Relaxed structures: ZrPtSi

Films of ZrPtSi with (110) faces were cut to different thicknesses. Each has the bulk's composition, and bare surfaces. Indices refer to the conventional cell of the ordered crystal (F-43m). The in-plane lattice was held at the bulk's, and all atoms relaxed.

The (110) surface of ZrPtSi (F-43m), 4.3 Å film, relaxed in PBE (VASP):
6
Lattice="6.1305 0 0 0 4.3349 0 0 0 15.1675" pbc="T T F"
Zr 0.03 2.167 6.524
Pt 4.549 0 6.588
Si 3.084 2.167 6.611
Si 0.019 0 8.557
Zr 3.095 0 8.644
Pt 1.484 2.167 8.58

The (110) surface of ZrPtSi (F-43m), 6.5 Å film, relaxed in PBE (VASP):
9
Lattice="6.1305 0 0 0 4.3349 0 0 0 17.3349" pbc="T T F"
Zr 0.037 2.167 6.437
Si 3.223 2.167 6.617
Pt 4.606 0 6.667
Zr 2.9 0 8.667
Si 6.056 0 8.667
Pt 1.367 2.167 8.667
Pt 4.606 0 10.668
Si 3.223 2.167 10.718
Zr 0.037 2.167 10.898

The (110) surface of ZrPtSi (F-43m), 8.7 Å film, relaxed in PBE (VASP):
12
Lattice="6.1305 0 0 0 4.3349 0 0 0 19.5024" pbc="T T F"
Zr 0.062 2.167 6.438
Si 3.242 2.167 6.646
Pt 4.621 0 6.658
Si 6.082 0 8.63
Zr 2.961 0 8.69
Pt 1.424 2.167 8.656
Pt 4.489 0 10.847
Zr 6.026 2.167 10.812
Si 3.016 2.167 10.872
Pt 1.556 2.167 12.845
Si 0.177 0 12.857
Zr 3.127 0 13.065

The (110) surface of ZrPtSi (F-43m), 10.8 Å film, relaxed in PBE (VASP):
15
Lattice="6.1305 0 0 0 4.3349 0 0 0 21.6699" pbc="T T F"
Zr 0.085 2.167 6.439
Si 3.255 2.167 6.637
Pt 4.642 0 6.657
Si 6.093 0 8.643
Zr 2.98 0 8.683
Pt 1.431 2.167 8.663
Pt 4.548 0 10.835
Si 3.002 2.167 10.835
Zr 6.053 2.167 10.835
Zr 2.98 0 12.987
Si 6.093 0 13.027
Pt 1.431 2.167 13.007
Pt 4.642 0 15.013
Si 3.255 2.167 15.033
Zr 0.085 2.167 15.231
